ZrCr3N4 (Cmmm)

This crystal was derived from ZrTi3N4 (Cmmm; itself made from TiN by substitution) by replacing Ti by Cr.

We optimised the atoms and lattice with plane-wave PBE in our DFT code, keeping the symmetry. We then ran PBEsol (VASP) on the result. For comparison we relaxed it with the machine-learned potential PET-OMat-S.

Computing times, on virtual CPUs of a shared Intel Xeon (Granite Rapids) server
Method | k-points | One run
PBE (our DFT code) | 7×7×11 | 1.9 min on 2 CPUs
HSE03 (our DFT code) | 4×4×6 | 68 s on 6 CPUs
PET-OMat-S | n/a | under 1 s on 1 CPU
One run is the wall time to compute the 8-atom cell from scratch, at fixed geometry with those k-points, plus any analysis of its bands, orbitals and charges, which differs between methods.

The density of states is a broadened average over interpolated bands, and can be 20% or more from the value at the Fermi level itself. The orbitals' densities at the program's own Fermi level add up to more than the PBE density of states. Two such values in three are over 10% too low, and some by half. Bulk ZrCr3N4 was computed with parallel spins. At its relaxed geometry under PBE, the lower of two antiparallel starts ends about 30 meV per magnetic atom lower, so the moment, gap and stability given are not the ground state's.

data_ZrCr3N4
_symmetry_space_group_name_H-M 'Cmmm'
_symmetry_Int_Tables_number 65
_cell_length_a 5.992
_cell_length_b 8.55
_cell_length_c 3.075
_cell_angle_alpha 90
_cell_angle_beta 90
_cell_angle_gamma 90
loop_
_atom_site_label
_atom_site_fract_x
_atom_site_fract_y
_atom_site_fract_z
N1 0 0.2405 0
N2 0.2338 0 0.5
Cr1 0 0 0
Cr2 0.25 0.25 0.5
Zr1 0 0.5 0

Property | PBE | PET-OMat-S | PBEsol
Formation energy (eV/atom) | −0.694 | −0.768 | n/a
Spin moment per atom (μB) | 1.02 | n/a | 1.01
Volume per atom (Å³) | 9.85 | 9.81 | n/a
Bulk modulus (GPa) | n/a | 209 | n/a
Density of states at E_F (states/eV per atom) | 0.39 | n/a | 0.49

It has no band gap in PBE, and the states at the Fermi level are mainly Cr d and N p.

At 0 K, PET-OMat-S finds no imaginary vibration in a supercell of 64 atoms.